Relaxed structures: TiTaSi2

One point defect at a time was put into TiTaSi2: Si vacancy; Ti vacancy; Ta vacancy. The perfect cell has 36 atoms. Its lattice was held, and the atoms relaxed.

A neutral Si vacancy in TiTaSi2 (P-6m2), 36-atom cell, relaxed in r2SCAN:
35
Lattice="0 0 8.2768 7.6005 4.3881 0 -7.6005 4.3881 0" pbc="T T T"
Ta 4.955 5.843 0.227
Ta -0.13 5.874 0.198
Ta 2.417 1.462 0.334
Si 0.331 1.495 2.111
Si -1.614 3.24 2.099
Si 3.432 3.285 2.111
Si -4.12 4.009 2.1
Si 6.004 4.026 2.11
Si 0.896 4.097 2.102
Si -2.235 5.842 2.105
Si 2.893 5.842 2.099
Si 0.949 7.681 2.105
Ti 2.43 1.44 3.77
Ti 4.96 5.834 3.883
Ti -0.14 5.892 3.911
Ti -0.092 2.936 4.267
Ti 4.899 2.925 4.259
Ti -2.656 4.383 4.262
Ti 2.395 4.372 4.267
Ti 7.51 4.432 4.259
Ti 2.424 7.316 4.262
Si 1.855 2.436 6.155
Si -1.884 2.67 6.16
Si 5.729 4.502 6.173
Si 0.572 4.657 6.159
Si -4.559 4.768 6.154
Si 3.522 5.791 6.16
Si -1.67 5.903 6.165
Si 0.615 7.222 6.165
Ta -0.097 2.923 8.137
Ta -2.664 4.387 8.139
Ta 2.409 4.37 8.137
Ta 2.424 7.325 8.139
Ta 4.924 2.92 8.166
Ta 7.502 4.408 8.166

A neutral Ti vacancy in TiTaSi2 (P-6m2), 36-atom cell, relaxed in r2SCAN:
{"group": "P-6m2", "cell": {"a": 8.776, "c": 8.277}, "sites": [["Si", "6n", 0.1035, 0.207, 0.2598], ["Si", "6n", 0.11, 0.555, 0.2549], ["Si", "6n", 0.4393, 0.2196, 0.2547], ["Ta", "1a", 0, 0, 0], ["Ta", "1c", "1/3", "2/3", 0], ["Ta", "1e", "2/3", "1/3", 0], ["Ta", "6l", 0.0011, 0.3338, 0], ["Ti", "1d", "1/3", "2/3", 0.5], ["Ti", "1f", "2/3", "1/3", 0.5], ["Ti", "6m", 0.0031, 0.3312, 0.5]]}

A neutral Ti vacancy in TiTaSi2 (P-6m2), 36-atom cell, relaxed in PBEsol:
{"group": "P-6m2", "cell": {"a": 8.722, "c": 8.262}, "sites": [["Si", "6n", 0.1043, 0.2087, 0.2599], ["Si", "6n", 0.1105, 0.5552, 0.2553], ["Si", "6n", 0.4407, 0.2204, 0.2551], ["Ta", "1a", 0, 0, 0], ["Ta", "1c", "1/3", "2/3", 0], ["Ta", "1e", "2/3", "1/3", 0], ["Ta", "6l", 0.0011, 0.3338, 0], ["Ti", "1d", "1/3", "2/3", 0.5], ["Ti", "1f", "2/3", "1/3", 0.5], ["Ti", "6m", 0.0028, 0.3317, 0.5]]}

A neutral Ta vacancy in TiTaSi2 (P-6m2), 36-atom cell, relaxed in r2SCAN:
{"group": "P-6m2", "cell": {"a": 8.776, "c": 8.277}, "sites": [["Si", "6n", 0.1011, 0.2022, 0.248], ["Si", "6n", 0.1088, 0.5544, 0.252], ["Si", "6n", 0.4381, 0.2191, 0.252], ["Ta", "1c", "1/3", "2/3", 0], ["Ta", "1e", "2/3", "1/3", 0], ["Ta", "6l", 0.0026, 0.327, 0], ["Ti", "1b", 0, 0, 0.5], ["Ti", "1d", "1/3", "2/3", 0.5], ["Ti", "1f", "2/3", "1/3", 0.5], ["Ti", "6m", 0.0019, 0.3332, 0.5]]}
